Relaxed structures: GdVO4

The atoms and the lattice relaxed at zero pressure.

GdVO4 (I41/amd), spin-polarized, relaxed in PBE+U (VASP):
{"group": "I4_1/amd", "origin": 2, "cell": {"a": 7.31, "c": 6.421}, "sites": [["Gd", "4a", 0, 0.25, 0.875], ["O", "16h", 0, 0.0671, 0.2012], ["V", "4b", 0, 0.25, 0.375]]}
